Relaxed structures: Sc2Se3

In Sc2Se3, a fraction x of the Se atoms was replaced by Te. Every composition used one cell of 10 atoms with 6 of these sites, and the atoms and the lattice relaxed.

Sc2Se3 (R-3c), relaxed in optB86b-vdW (VASP):
{"group": "R-3c", "cell": {"a": 6.716, "c": 18.464}, "sites": [["Sc", "12c", 0, 0, 0.1569], ["Se", "18e", 0, 0.3155, 0.75]]}

Sc2Se3 (R-3c), relaxed in revTPSS (VASP):
{"group": "R-3c", "cell": {"a": 6.733, "c": 18.51}, "sites": [["Sc", "12c", 0, 0, 0.1568], ["Se", "18e", 0, 0.3142, 0.75]]}

Sc2Se3 (R-3c), relaxed in OFR2 (VASP):
{"group": "R-3c", "cell": {"a": 6.691, "c": 18.369}, "sites": [["Sc", "12c", 0, 0, 0.1564], ["Se", "18e", 0, 0.314, 0.25]]}

Sc2Se3 (R-3c), relaxed in AM05 (SIESTA):
{"group": "R-3c", "cell": {"a": 6.71, "c": 18.355}, "sites": [["Sc", "12c", 0, 0, 0.1562], ["Se", "18e", 0, 0.3142, 0.25]]}

Sc4TeSe5 (C2), relaxed in OFR2 (VASP):
{"group": "C2", "cell": {"a": 11.745, "b": 6.774, "c": 7.423, "beta": 123.29}, "sites": [["Sc", "4c", 0.0915, 0.2567, 0.7857], ["Sc", "4c", 0.1019, 0.7434, 0.2732], ["Se", "2a", 0, 0.0637, 0], ["Se", "4c", 0.155, 0.4105, 0.5035], ["Se", "4c", 0.1574, 0.5961, 0.9976], ["Te", "2b", 0, 0.9229, 0.5]]}

Sc4TeSe5 (C2), relaxed in AM05 (SIESTA):
{"group": "C2", "cell": {"a": 11.774, "b": 6.788, "c": 7.428, "beta": 123.36}, "sites": [["Sc", "4c", 0.091, 0.2564, 0.7858], ["Sc", "4c", 0.1029, 0.7432, 0.2732], ["Se", "2a", 0, 0.0636, 0], ["Se", "4c", 0.1551, 0.4113, 0.5038], ["Se", "4c", 0.1576, 0.5963, 0.997], ["Te", "2b", 0, 0.922, 0.5]]}

Sc2Te2Se (Cc), relaxed in PBEsol (our DFT code):
{"group": "Cc", "cell": {"a": 12.134, "b": 6.984, "c": 7.661, "beta": 122.95}, "sites": [["Sc", "4a", 0.0959, 0.2797, 0.0201], ["Sc", "4a", 0.4048, 0.265, 0.9798], ["Se", "4a", 0.1548, 0.4009, 0.7474], ["Te", "4a", 0.0081, 0.0789, 0.2569], ["Te", "4a", 0.3364, 0.0811, 0.2458]]}

Sc2Te2Se (Cc), relaxed in r2SCAN (our DFT code):
{"group": "Cc", "cell": {"a": 12.312, "b": 7.099, "c": 7.746, "beta": 123.02}, "sites": [["Sc", "4a", 0.0974, 0.2793, 0.0247], ["Sc", "4a", 0.4035, 0.2636, 0.9747], ["Se", "4a", 0.1544, 0.4014, 0.7493], ["Te", "4a", 0.006, 0.0742, 0.2544], ["Te", "4a", 0.3388, 0.0847, 0.2468]]}

Sc2Te2Se (Cc), relaxed in optB86b-vdW (VASP):
{"group": "Cc", "cell": {"a": 12.229, "b": 7.044, "c": 7.713, "beta": 122.96}, "sites": [["Sc", "4a", 0.0961, 0.2793, 0.0209], ["Sc", "4a", 0.4046, 0.2644, 0.9788], ["Se", "4a", 0.1554, 0.4019, 0.7482], ["Te", "4a", 0.0072, 0.0784, 0.2557], ["Te", "4a", 0.3367, 0.0821, 0.2464]]}

Sc2Te2Se (Cc), relaxed in revTPSS (VASP):
{"group": "Cc", "cell": {"a": 12.253, "b": 7.053, "c": 7.734, "beta": 122.93}, "sites": [["Sc", "4a", 0.0961, 0.279, 0.0209], ["Sc", "4a", 0.4047, 0.2642, 0.9788], ["Se", "4a", 0.1547, 0.4011, 0.7477], ["Te", "4a", 0.0074, 0.0773, 0.2563], ["Te", "4a", 0.3372, 0.0825, 0.2464]]}

Sc2Te2Se (Cc), relaxed in OFR2 (VASP):
{"group": "Cc", "cell": {"a": 12.193, "b": 7.025, "c": 7.682, "beta": 123.01}, "sites": [["Sc", "4a", 0.0967, 0.279, 0.0231], ["Sc", "4a", 0.404, 0.2638, 0.9766], ["Se", "4a", 0.1546, 0.4013, 0.7484], ["Te", "4a", 0.007, 0.0762, 0.2556], ["Te", "4a", 0.3377, 0.0831, 0.2463]]}

Sc2Te2Se (Cc), relaxed in AM05 (SIESTA):
{"group": "Cc", "cell": {"a": 12.222, "b": 7.02, "c": 7.696, "beta": 123.04}, "sites": [["Sc", "4a", 0.0963, 0.2804, 0.0209], ["Sc", "4a", 0.4038, 0.2664, 0.9786], ["Se", "4a", 0.1545, 0.4009, 0.7476], ["Te", "4a", 0.0084, 0.0786, 0.2573], ["Te", "4a", 0.337, 0.0816, 0.2456]]}

Sc4Te5Se (C2), relaxed in OFR2 (VASP):
{"group": "C2", "cell": {"a": 12.311, "b": 7.113, "c": 7.639, "beta": 121.28}, "sites": [["Sc", "4c", 0.0818, 0.7433, 0.278], ["Sc", "4c", 0.0905, 0.2579, 0.7632], ["Se", "2b", 0, 0.5586, 0.5], ["Te", "2a", 0, 0.4282, 0], ["Te", "4c", 0.1601, 0.9137, 0.0012], ["Te", "4c", 0.1628, 0.0917, 0.4957]]}

Sc4Te5Se (C2), relaxed in AM05 (SIESTA):
{"group": "C2", "cell": {"a": 12.315, "b": 7.119, "c": 7.651, "beta": 121.21}, "sites": [["Sc", "4c", 0.0798, 0.2433, 0.775], ["Sc", "4c", 0.0898, 0.7573, 0.2602], ["Se", "2a", 0, 0.0592, 0], ["Te", "2b", 0, 0.9262, 0.5], ["Te", "4c", 0.1611, 0.4154, 0.5023], ["Te", "4c", 0.1639, 0.5912, 0.9952]]}

Sc2Te3 (R-3c), relaxed in optB86b-vdW (VASP):
{"group": "R-3c", "cell": {"a": 7.205, "c": 19.923}, "sites": [["Sc", "12c", 0, 0, 0.1618], ["Te", "18e", 0, 0.3248, 0.25]]}

Sc2Te3 (R-3c), relaxed in OFR2 (VASP):
{"group": "R-3c", "cell": {"a": 7.191, "c": 19.829}, "sites": [["Sc", "12c", 0, 0, 0.1608], ["Te", "18e", 0, 0.3224, 0.25]]}

Sc2Te3 (R-3c), relaxed in AM05 (SIESTA):
{"group": "R-3c", "cell": {"a": 7.187, "c": 19.903}, "sites": [["Sc", "12c", 0, 0, 0.1621], ["Te", "18e", 0, 0.3249, 0.25]]}
